Crystal record: IrLi3N (Pm-3m)

This crystal was modelled from IrCu3N (Pm-3m; itself made from Mn3IrN by substitution) by replacing Cu by Li.

How was it computed?
PBEsol: plane-wave DFT (VASP), gave the structure
SevenNet-0: machine-learned potential, relaxed for itself
r2SCAN: meta-GGA DFT (VASP), at the PBEsol geometry
LDA: all-electron DFT (FLEUR), at the PBEsol geometry

Computing times, on virtual CPUs of a shared server
Method | k-points | One run
PBEsol (VASP) | 10×10×10 | not given
LDA (FLEUR) | 10×10×10 | 6 min on 2 CPUs
r2SCAN (VASP) | 10×10×10 | not given
SevenNet-0 | n/a | under 1 s on 1 CPU
One run is the wall time to compute the 5-atom cell from scratch, at fixed geometry with those k-points, plus any analysis of its bands, orbitals and charges, which differs between methods.

A machine-learned potential finds that this structure, once disturbed, distorts and gains at least 643 meV per atom. The density of states is a broadened average over interpolated bands, and can be 20% or more from the value at the Fermi level itself. Bulk IrLi3N was computed with parallel spins. At its relaxed geometry under PBEsol, the lower of two antiparallel starts ends about 45 meV per magnetic atom higher, and no other order was tried.

Where are the atoms?
{"space_group": "Pm-3m (No. 221)", "abc_angstrom": [3.791, 3.791, 3.791], "angles": [90, 90, 90], "sites": [["N", "1b", 0.5, 0.5, 0.5], ["Li", "3c", 0, 0.5, 0.5], ["Ir", "1a", 0, 0, 0]]}

What is known of its stability?
At 0 K, SevenNet-0 finds it unstable, with imaginary vibration in a supercell of 40 atoms (down to 65i cm⁻¹). In PBEsol it is unstable against its elements.

What does the calculation predict?
Property | Method and value
Formation energy (eV/atom) | PBEsol gives 0.482, SevenNet-0 gives 0.488
Spin moment per atom (μB) | PBEsol gives 0.26, r2SCAN gives 0.57, LDA gives 0.18
Volume per atom (Å³) | PBEsol gives 10.90, SevenNet-0 gives 11.55
Bulk modulus (GPa) | SevenNet-0 gives 37
Density of states at E_F (states/eV per atom) | PBEsol gives 0.85, r2SCAN gives 0.41, LDA gives 0.98

It has no band gap in PBEsol, and the states at the Fermi level are mainly Ir d and N p.